Relaxed structures: NaTl3Cu4Te2O12

In NaTl3Cu4Te2O12, one Cu atom in 8 was replaced by Ag or Sb. All runs used one cell of 44 atoms, in which the atoms and the lattice relaxed.

Ag substituting for Cu in NaTl3Cu4Te2O12 (C2/m), 1 in 8, spin-polarized, not the ground state, relaxed in r2SCAN:
44
Lattice="5.137 -4.6783 5.069 5.1827 4.7759 5.1132 -7.8677 -4.7411 5.0981" pbc="T T T"
O 0.843 0.046 2.269
Tl -0.671 -2.337 2.584
O 3.042 -1.297 3.299
O 3.071 1.401 3.486
Cu 2.424 -3.123 3.776
Te 1.724 0.037 3.932
O 0.62 -1.398 4.621
Tl 5.086 0.126 5.082
O 3.177 -3.27 5.572
O -3.325 -1.373 5.584
O 3.224 3.367 5.621
O -4.012 -4.85 5.663
O 2.41 0.017 5.808
Te 2.055 -4.681 6.296
Ag -5.06 -3.152 6.411
Cu 1.364 -1.533 6.413
Cu 1.386 1.589 6.436
O 0.748 -6.043 6.878
O 0.734 -3.347 6.88
O -0.445 -0.087 7.264
Tl -2.086 -7.048 7.607
Tl -1.977 -2.324 7.621
Tl 4.502 -2.321 7.596
O 2.915 -4.682 7.967
O 1.727 -1.357 8.364
O 1.688 1.378 8.401
Cu 1.07 -3.156 8.85
Cu 1.05 -6.225 8.861
Cu 7.585 -1.437 8.918
Te 0.404 -0.02 8.937
O -0.815 -8.078 9.532
O 0 -4.672 9.516
O 6.554 0.107 9.528
O 5.734 -3.236 9.727
O -0.719 -1.41 9.704
Tl 3.833 0.004 10.148
Na 3.782 -4.645 10.165
Na -2.679 0.014 10.203
O 1.819 -3.234 10.643
Te 0.706 -4.627 11.394
Cu 0.06 -1.503 11.506
O -0.585 -3.261 12.008
O -0.634 -5.898 12.056
O 1.62 -4.616 13.039

Ag substituting for Cu in NaTl3Cu4Te2O12 (C2/m), 1 in 8, spin-polarized, not the ground state, relaxed in PBEsol:
44
Lattice="5.0915 -4.6585 5.0448 5.1274 4.7561 5.0986 -7.8455 -4.7082 5.1337" pbc="T T T"
O 0.798 0.056 2.264
Tl -0.675 -2.327 2.584
O 3.039 -1.297 3.283
O 3.061 1.419 3.473
Cu 2.385 -3.107 3.764
Te 1.703 0.044 3.922
O 0.601 -1.401 4.629
Tl 5.039 0.119 5.05
O 3.134 -3.237 5.554
O -3.336 -1.374 5.597
O 3.168 3.342 5.62
O -3.98 -4.827 5.696
O 2.381 0.026 5.825
Te 2.008 -4.652 6.296
Ag -5.049 -3.145 6.438
Cu 1.33 -1.511 6.417
Cu 1.359 1.59 6.438
O 0.683 -6.022 6.875
O 0.668 -3.311 6.877
O -0.487 -0.091 7.262
Tl -2.007 -2.298 7.641
Tl 4.445 -2.301 7.581
O 2.884 -4.652 7.964
O 1.709 -1.36 8.358
O 1.673 1.395 8.399
Cu 1.008 -3.14 8.846
Cu 0.992 -6.193 8.856
Cu 7.488 -1.421 8.899
Te 0.372 -0.01 8.939
O -0.837 -8.018 9.532
O -0.055 -4.65 9.494
O 6.463 0.114 9.481
O 5.666 -3.199 9.708
O -0.752 -1.407 9.724
Na 3.717 -4.617 10.149
Tl 3.764 0.01 10.139
Na -2.71 0.029 10.228
O 1.755 -3.198 10.632
Te 0.647 -4.604 11.403
Cu 0.034 -1.489 11.515
O -0.658 -3.226 12.021
O -0.699 -5.886 12.072
Tl 3.022 -2.262 12.708
O 1.59 -4.588 13.039

Sb substituting for Cu in NaTl3Cu4Te2O12 (C2/m), 1 in 8, spin-polarized, not the ground state, relaxed in r2SCAN:
44
Lattice="5.1042 -4.7195 5.0125 5.1649 4.8797 5.0977 -7.9616 -4.8042 5.1678" pbc="T T T"
O 1.249 0.588 2.125
O 2.932 -1.245 3.263
Cu 2.392 -3.133 3.721
O 3.118 1.44 3.822
Te 1.692 0.119 3.972
O 0.452 -1.299 4.389
O -5.884 -3.438 4.752
Tl -1.202 -4.884 5.313
O 3.122 -3.196 5.537
O -3.98 -5.119 5.591
O 3.372 3.586 5.725
O 2.221 -0.045 5.855
Te 2.083 -4.671 6.267
Cu 1.192 -1.613 6.276
Cu 1.237 1.612 6.458
Sb -4.952 -3.25 6.589
O 0.807 -6.079 6.83
O 0.622 -3.421 6.756
O -0.65 0.161 7.345
Tl 4.334 2.169 7.637
Tl -1.974 -2.282 7.72
Tl 4.244 -2.134 7.686
O 2.856 -4.5 7.961
O 1.471 -1.408 8.222
O 1.574 1.413 8.406
Cu 0.943 -6.248 8.807
Cu 0.924 -3.224 8.782
Te 0.338 -0.006 8.948
Cu 7.632 -1.414 8.959
O -0.205 -4.699 9.514
O 6.574 0.144 9.491
O 5.603 -3.234 9.655
O -0.916 -1.283 9.698
Tl -2.928 -4.979 10.089
Na 3.649 -4.687 10.093
Na -2.82 -9.457 10.212
O 1.664 -6.049 10.614
O 1.642 -3.256 10.617
Te 0.535 -4.649 11.366
Cu -0.015 -1.578 11.468
O -0.711 -6.052 12.048
O -0.748 -3.308 12.021
Tl 2.966 -2.451 12.675
O 1.453 -4.634 13.019

Sb substituting for Cu in NaTl3Cu4Te2O12 (C2/m), 1 in 8, spin-polarized, not the ground state, relaxed in PBEsol:
44
Lattice="5.0642 -4.7083 4.9873 5.1014 4.8403 5.0692 -7.9367 -4.7617 5.2093" pbc="T T T"
O 1.195 0.587 2.11
O 2.927 -1.249 3.247
Cu 2.366 -3.122 3.709
O 3.11 1.438 3.808
Te 1.652 0.121 3.95
O 0.423 -1.317 4.389
O -5.857 -3.389 4.768
Tl -1.206 -4.892 5.298
O 3.092 -3.168 5.514
O -3.919 -5.061 5.632
O 3.309 3.54 5.726
O 2.186 -0.033 5.856
Te 2.046 -4.643 6.266
Cu 1.157 -1.597 6.267
Cu 1.205 1.609 6.444
Sb -4.92 -3.204 6.626
O 0.558 -3.39 6.742
O 0.742 -6.053 6.829
O -0.702 0.138 7.345
Tl 4.283 2.079 7.601
Tl 4.2 -2.13 7.659
Tl -1.962 -2.281 7.752
O 2.821 -4.434 7.962
O 1.462 -1.413 8.213
O 1.549 1.438 8.387
Cu 0.845 -6.225 8.799
Cu 0.883 -3.222 8.767
Cu 7.549 -1.427 8.929
Te 0.314 -0.002 8.944
O 6.492 0.124 9.431
O -0.261 -4.678 9.479
O 5.528 -3.21 9.629
O -0.93 -1.287 9.728
Tl -2.988 -5.006 10.088
Na 3.582 -4.704 10.082
Na -2.83 -9.413 10.236
O 1.547 -6.088 10.611
O 1.604 -3.26 10.592
Te 0.462 -4.622 11.371
Cu -0.048 -1.533 11.489
O -0.815 -3.256 12.025
O -0.79 -6.022 12.074
Tl 2.893 -2.456 12.657
O 1.41 -4.613 13.014
